Tetragonal Nb2Co3Al3 from first principles

Nb2Co3Al3 was derived from Ti2Co3Al3 (P4mm; itself made from TiAl3 by substitution) by replacing Ti by Nb.

How was it computed?
The geometry is from r2SCAN (VASP, 450 eV cutoff) under symmetry constraints. Single-point runs followed with the hybrid HSE06 (VASP). Values from PBEsol (VASP) and the machine-learned potential MACE-MPA-0 follow a separate relaxation.

Computing times, on virtual CPUs of a shared AMD EPYC server
Method | k-points | One run
r2SCAN (VASP) | 9×9×5 | not given
r2SCAN (GPAW) | 9×9×5 | 2.8 min on 8 CPUs
PBEsol (VASP) | 9×9×5 | not given
revTPSS (VASP) | 9×9×5 | not given
HSE06 (VASP) | 8×8×4 | not given
MACE-MPA-0 | n/a | under 1 s on 1 CPU
PBEsol+DMFT (w2dynamics) | 12×12×6 | not given
One run is the wall time to compute the 8-atom cell from scratch, at fixed geometry with those k-points, plus any analysis of its bands, orbitals and charges, which differs between methods. HSE06 (VASP) takes its exact exchange from every second k-point along each axis. DMFT's k-points and times are for primitive cells, which can have fewer atoms, and one run covers its bands and all the iterations of its loop.

The properties listed below are for a state with no moment on Co. HSE06 tends to make a metal's bands too wide and its moments too large, so a GGA is often nearer to measurement. The density of states is a broadened average over interpolated bands, and can be 20% or more from the value at the Fermi level itself.

Where are the atoms?
The crystal is tetragonal (P4mm). Its primitive cell in fractional coordinates:
a, b, c = 3.814, 3.814, 7.494 Å; α, β, γ = 90°, 90°, 90°
Al 0.5 0 0.266
Al 0 0.5 0.266
Al 0.5 0.5 0.9501
Nb 0 0 0.0007
Nb 0 0 0.5292
Co 0.5 0 0.7365
Co 0 0.5 0.7365
Co 0.5 0.5 0.5147

What does the calculation predict?
Formation energy (eV/atom): r2SCAN gives −0.213, PBEsol gives −0.289, MACE-MPA-0 gives −0.260
Volume per atom (Å³): r2SCAN gives 13.63, PBEsol gives 13.49, MACE-MPA-0 gives 13.86
Bulk modulus (GPa): MACE-MPA-0 gives 157
Density of states at E_F (states/eV per atom): r2SCAN gives 0.68, HSE06 gives 0.30, PBEsol gives 0.71

It has no band gap in r2SCAN, and the states at the Fermi level are mainly Co d and Nb d. It has none in HSE06 either. Dynamical mean-field theory (PBEsol+DMFT in w2dynamics; U = 7.3 eV and J = 0.88 eV on Co d; U = 3 eV and J = 0.48 eV on Nb d) describes the paramagnet at 600 K. Such results depend on U and J. The paramagnet is a Fermi liquid. It has a mass enhancement of 1.4 and no large unscreened d moment.

What is known of its stability?
At 0 K, MACE-MPA-0 finds no imaginary vibration in a supercell of 32 atoms.